Relaxed structures: CsLaS2

Biaxial strain was applied to CsLaS2 in the (0001) plane. Positive strain is tensile. Indices refer to the conventional cell of the ordered crystal (R-3m). The atoms and the rest of the lattice relaxed, so that the only stress is the imposed one.

CsLaS2 (R-3m), +1% biaxial strain in the (0001) plane, relaxed in PBEsol (Quantum ESPRESSO):
{"group": "R-3m", "cell": {"a": 4.326, "c": 23.598}, "sites": [["Cs", "3a", 0, 0, 0], ["La", "3b", 0, 0, 0.5], ["S", "6c", 0, 0, 0.2292]]}

CsLaS2 (R-3m), +2% biaxial strain in the (0001) plane, relaxed in PBEsol (Quantum ESPRESSO):
{"group": "R-3m", "cell": {"a": 4.368, "c": 23.424}, "sites": [["Cs", "3a", 0, 0, 0], ["La", "3b", 0, 0, 0.5], ["S", "6c", 0, 0, 0.2287]]}

CsLaS2 (R-3m), +3% biaxial strain in the (0001) plane, relaxed in PBEsol (Quantum ESPRESSO):
{"group": "R-3m", "cell": {"a": 4.411, "c": 23.246}, "sites": [["Cs", "3a", 0, 0, 0], ["La", "3b", 0, 0, 0.5], ["S", "6c", 0, 0, 0.2283]]}

CsLaS2 (R-3m), +3% biaxial strain in the (0001) plane, other dimensions held, relaxed in PBEsol (Quantum ESPRESSO):
{"group": "R-3m", "cell": {"a": 4.411, "c": 23.776}, "sites": [["Cs", "3a", 0, 0, 0], ["La", "3b", 0, 0, 0.5], ["S", "6c", 0, 0, 0.2278]]}
